Crystal record: BAl4PSb2As2 (Pm)

This crystal was modelled from GaAl4PSb4 (R3m; itself made from AlSb by substitution) by replacing Ga by B, then replacing 50% of the Sb by As in an ordered pattern.

How was it computed?
VASP relaxed the cell in r2SCAN, with PBE PAW potentials (B, Al, P, As, Sb), a 520 eV cutoff, Gaussian smearing of 0.1 eV. That geometry also served for the hybrid HSE06 (VASP).

Computing times, on virtual CPUs of a shared Intel Xeon server
Method | k-points | One run
r2SCAN (VASP) | 7×4×2 | 3.6 min on 8 CPUs
LAK (VASP) | 7×4×2 | 9 min on 4 CPUs
MVS (VASP) | 7×4×2 | 4 min on 4 CPUs
HSE06 (VASP) | 8×6×2 | 35 min on 16 CPUs
HSE12s (VASP) | 4×3×1 | 5.4 min on 12 CPUs
One run is the wall time to compute the 20-atom cell from scratch, at fixed geometry with those k-points, plus any analysis of its bands, orbitals and charges, which differs between methods. HSE06 (VASP) takes its exact exchange from every second k-point along each axis.

Spin-orbit coupling is left out of the properties listed below, though the crystal holds Sb. The formation energy's elemental references include orthorhombic P.

Where are the atoms?
The crystal is monoclinic (Pm). Its primitive cell in POSCAR format:
BAl4PSb2As2
1.0
-2.0024 -3.4683 0
-6.0092 3.4694 0.0028
2.0089 -1.1599 -16.5033
Al P B As Sb
8 2 2 4 4
Direct
0 0.0156 0.9993
0.5 0.4915 0.0141
0.5 0.1018 0.7964
0 0.596 0.7918
0 0.2136 0.6071
0.5 0.688 0.6056
0 0.8129 0.3873
0.5 0.2816 0.4002
0 0.2502 0.7502
0.5 0.7506 0.7495
0.5 0.8942 0.205
0 0.407 0.2021
0.5 0.1549 0.9475
0.5 0.345 0.551
0.5 0.9442 0.3329
0.5 0.5558 0.1647
0 0.6474 0.9505
0 0.8518 0.5455
0 0.4456 0.3393
0 0.0524 0.16

What is known of its stability?
At 0 K, the machine-learned potential MACE-MPA-0 finds no imaginary vibration in a supercell of 80 atoms. Its r2SCAN energy of mixing from BAl4PSb4 and BAl4PAs4 in the R3m structure is +26 meV/atom.

What does the calculation predict?
Method | Band gap (eV) | Formation energy (eV/atom) | Volume per atom (Å³)
r2SCAN | 0.06 | −0.228 | 22.93
HSE06 | 0.47 | n/a | n/a

The r2SCAN gap is so narrow that the bands may be crossed or inverted. PBEsol in the program VASP disagrees on the formation energy, giving −0.087 eV/atom.